Relaxed structures: NbInS2

The outermost plane of Nb on both faces of a (11-20) film of NbInS2 was replaced by V, Sb or Ta. The film has 20 atoms in its cell. They relaxed, at the in-plane lattice that an earlier step gave it.

A (11-20) film of NbInS2, about 8 Å thick, relaxed in PBEsol:
20
Lattice="8.625 0 0 0 5.6853 0 0 0 19.5649" pbc="T T F"
S 2.733 2.896 6.35
S 5.892 2.896 6.35
Nb 4.312 1.152 6.685
In 0 2.704 6.906
S 2.736 0.043 8.14
S 5.889 0.043 8.14
Nb 4.312 3.85 8.097
In 0 5.479 8.09
Nb 4.312 1.012 9.782
In 0 2.395 9.782
S 2.764 2.924 9.782
S 5.861 2.924 9.782
S 2.736 0.043 11.425
S 5.889 0.043 11.425
Nb 4.312 3.85 11.467
In 0 5.479 11.475
In 0 2.704 12.659
Nb 4.312 1.152 12.88
S 2.733 2.896 13.215
S 5.892 2.896 13.215

A (11-20) film of NbInS2, about 8 Å thick, with V for the outermost Nb, spin-polarized, relaxed in PBEsol:
20
Lattice="8.625 0 0 0 5.6853 0 0 0 19.8663" pbc="T T F"
S 2.757 2.877 6.536
S 5.868 2.877 6.536
V 4.312 1.267 6.976
In 0 2.535 7.021
S 2.762 0.071 8.241
S 5.863 0.071 8.241
Nb 4.312 3.861 8.251
In 0 5.416 8.311
Nb 4.312 1.016 9.933
In 0 2.545 9.933
S 2.772 2.933 9.933
S 5.853 2.933 9.933
S 2.762 0.071 11.625
S 5.863 0.071 11.625
Nb 4.312 3.861 11.616
In 0 5.416 11.556
In 0 2.535 12.845
V 4.312 1.267 12.89
S 2.757 2.877 13.331
S 5.868 2.877 13.331

A (11-20) film of NbInS2, about 8 Å thick, with Sb for the outermost Nb, relaxed in PBEsol:
20
Lattice="8.625 0 0 0 5.6853 0 0 0 19.8663" pbc="T T F"
S 2.602 3.146 6.434
S 6.023 3.146 6.434
Sb 4.312 1.277 6.623
In 0 2.528 7.025
Nb 4.312 3.743 8.246
In 0 5.49 8.345
S 2.74 5.592 8.314
S 5.885 5.592 8.314
Nb 4.312 0.899 9.933
In 0 2.631 9.933
S 2.777 2.78 9.933
S 5.848 2.78 9.933
In 0 5.49 11.521
Nb 4.312 3.743 11.621
S 2.74 5.592 11.552
S 5.885 5.592 11.552
In 0 2.528 12.841
Sb 4.312 1.277 13.243
S 2.602 3.146 13.433
S 6.023 3.146 13.433

A (11-20) film of NbInS2, about 8 Å thick, with Ta for the outermost Nb, relaxed in PBEsol:
20
Lattice="8.625 0 0 0 5.6853 0 0 0 19.8663" pbc="T T F"
S 2.687 2.957 6.454
S 5.938 2.957 6.454
Ta 4.312 1.328 6.909
In 0 2.356 6.963
Nb 4.312 3.892 8.248
S 2.735 0.099 8.276
S 5.89 0.099 8.276
In 0 5.239 8.327
Nb 4.312 1.112 9.933
In 0 2.389 9.933
S 2.75 3.013 9.933
S 5.875 3.013 9.933
In 0 5.239 11.54
S 2.735 0.099 11.59
S 5.89 0.099 11.59
Nb 4.312 3.892 11.619
In 0 2.356 12.904
Ta 4.312 1.328 12.958
S 2.687 2.957 13.413
S 5.938 2.957 13.413
